Relaxed structures: IrPtSi2

Films of IrPtSi2 with (010) faces were cut to different thicknesses. Each has the bulk's composition, and bare surfaces. Indices refer to the conventional cell of the ordered crystal (P21/m). The in-plane lattice was held at the bulk's, and all atoms relaxed.

IrPtSi2 (P21/m), relaxed in PW91 (SIESTA):
{"group": "P2_1/m", "cell": {"a": 5.501, "b": 3.588, "c": 6.122, "beta": 90.6}, "sites": [["Ir", "2e", 0.0024, 0.75, 0.1997], ["Pt", "2e", 0.4972, 0.25, 0.7013], ["Si", "2e", 0.1666, 0.25, 0.4216], ["Si", "2e", 0.3061, 0.75, 0.9172]]}

The (010) surface of IrPtSi2 (P21/m), 3.5 Å film, relaxed in PBEsol (VASP):
8
Lattice="6.0333 0.002 0 -0.0576 5.4205 0 0 0 14.7749" pbc="T T F"
Si 3.005 1.321 6.174
Si 5.987 4.103 6.175
Ir 1.508 0.001 7.396
Ir 4.525 0.002 7.379
Pt 1.48 2.711 7.372
Pt 4.496 2.712 7.403
Si -0.012 1.32 8.6
Si 2.971 4.102 8.601

The (010) surface of IrPtSi2 (P21/m), 3.5 Å film, relaxed in PW91 (SIESTA):
8
Lattice="6.1237 0.0012 0 -0.0592 5.4998 0 0 0 14.7749" pbc="T T F"
Si 3.05 1.33 6.146
Si 6.077 4.172 6.146
Ir 1.531 0 7.395
Ir 4.593 0.001 7.379
Pt 1.501 2.75 7.372
Pt 4.563 2.751 7.403
Si -0.012 1.329 8.629
Si 3.015 4.171 8.629

The (010) surface of IrPtSi2 (P21/m), 5.3 Å film, relaxed in PW91 (SIESTA):
12
Lattice="6.1237 0.0012 0 -0.0592 5.4998 0 0 0 16.5497" pbc="T T F"
Si 0.362 3.811 6.509
Ir 4.863 0.053 6.561
Si 2.686 0.92 6.562
Pt 4.304 2.801 6.603
Si 5.544 1.577 8.275
Pt 1.703 2.743 8.275
Si 3.564 4.505 8.275
Ir 1.22 5.489 8.275
Pt 4.304 2.801 9.947
Ir 4.863 0.053 9.989
Si 2.686 0.92 9.988
Si 0.362 3.811 10.041

The (010) surface of IrPtSi2 (P21/m), 7.1 Å film, relaxed in PW91 (SIESTA):
16
Lattice="6.1237 0.0012 0 -0.0592 5.4998 0 0 0 18.3246" pbc="T T F"
Si 0.336 3.902 6.416
Si 2.712 1.001 6.509
Ir 4.878 0.15 6.626
Pt 4.323 2.887 6.682
Pt 1.728 2.787 8.106
Ir 1.265 0.039 8.16
Si 5.567 1.667 8.344
Si 3.525 4.586 8.275
Si 2.54 0.915 10.049
Si 0.498 3.834 9.981
Pt 4.337 2.714 10.219
Ir 4.799 5.462 10.165
Pt 1.741 2.614 11.643
Ir 1.186 5.351 11.698
Si 3.352 4.501 11.816
Si 5.728 1.6 11.909
